Bi2TiScO6 (Amm2)

This crystal was built from Bi2FeAlO6 (Cm; itself made from BiFeO3 by substitution) by replacing Fe by Ti, then replacing Al by Sc.

Structure relaxed by PBEsol in the program VASP. Relaxed separately: the machine-learned potential MACE-MPA-0.

Computing times, on virtual CPUs of a shared server
Method | k-points | One run
PBEsol (VASP) | 9×9×5 | 3.5 min on 2 CPUs
r2SCAN+rVV10 (VASP) | 9×9×5 | 5.8 min on 2 CPUs
MACE-MPA-0 | n/a | under 1 s on 1 CPU
One run is the wall time to compute the 10-atom cell from scratch, at fixed geometry with those k-points, plus any analysis of its bands, orbitals and charges, which differs between methods.

A machine-learned potential finds that this structure, once disturbed, distorts and gains at least 66 meV per atom. The density of states is a broadened average over interpolated bands, and can be 20% or more from the value at the Fermi level itself.

data_Bi2TiScO6
_symmetry_space_group_name_H-M 'Amm2'
_symmetry_Int_Tables_number 38
_cell_length_a 7.885
_cell_length_b 5.723
_cell_length_c 5.948
_cell_angle_alpha 90
_cell_angle_beta 90
_cell_angle_gamma 90
loop_
_atom_site_label
_atom_site_fract_x
_atom_site_fract_y
_atom_site_fract_z
O1 0 0.2218 0.3387
O2 0.2611 0 0.0939
O3 0.5 0.2392 0.3411
Sc1 0 0 0.0408
Ti1 0.5 0 0.025
Bi1 0.2434 0 0.4662

At 0 K, MACE-MPA-0 finds it unstable, with imaginary vibration at the zone centre (down to 37i cm⁻¹).

Formation energy (eV/atom): PBEsol gives −2.250, MACE-MPA-0 gives −2.350
Volume per atom (Å³): PBEsol gives 13.42, MACE-MPA-0 gives 14.84
Density of states at E_F (states/eV per atom): PBEsol gives 0.32

It has no band gap in PBEsol, and the states at the Fermi level are mainly Ti d and Bi p.